Crystal record: AuZn3 (I4/mmm)

AuZn3 was derived from AuCu3 (I4/mmm) by replacing Cu by Zn.

Method
VASP relaxed the cell in r2SCAN, with PBE PAW potentials (Zn, Au), a 500 eV cutoff, Gaussian smearing of 0.1 eV. A copy was also relaxed with the machine-learned potential PET-OMat-S and BEEF-vdW (VASP).

Computing times, on virtual CPUs of a shared Intel Xeon server
Method | k-points | One run
r2SCAN (VASP) | 14×14×14 | not given
r2SCAN (GPAW) | 14×14×14 | 9.8 min on 8 CPUs
BEEF-vdW (VASP) | 14×14×14 | not given
PET-OMat-S | n/a | under 1 s on 1 CPU
One run is the wall time to compute the 4-atom cell from scratch, at fixed geometry with those k-points, plus any analysis of its bands, orbitals and charges, which differs between methods.

BEEF-vdW is a GGA with nonlocal correlation for dispersion forces, fitted with surface chemistry in mind. The density of states is a broadened average over interpolated bands, and can be 20% or more from the value at the Fermi level itself.

Structure
The crystal is tetragonal (I4/mmm). Its primitive cell in JSON:
{"lattice_angstrom": [[-1.9653, 1.9653, 3.8336], [1.9653, -1.9653, 3.8336], [1.9653, 1.9653, -3.8336]], "species": ["Zn", "Zn", "Zn", "Au"], "fractional": [[0.0, 0.0, 0.0], [0.75, 0.25, 0.5], [0.25, 0.75, 0.5], [0.5, 0.5, 0.0]]}

Properties
Property | Method and value
Formation energy (eV/atom) | r2SCAN gives −0.138, PET-OMat-S gives −0.148, BEEF-vdW gives −0.099
Volume per atom (Å³) | r2SCAN gives 14.81, PET-OMat-S gives 15.46, BEEF-vdW gives 16.03
Bulk modulus (GPa) | PET-OMat-S gives 93
Density of states within 0.4 eV of E_F (states/eV per atom) | r2SCAN gives 0.22, BEEF-vdW gives 0.30

It has no band gap in r2SCAN, and the states at the Fermi level are mainly Zn p, Zn s and Au d.

Stability
At 0 K, PET-OMat-S finds no imaginary vibration in a supercell of 32 atoms.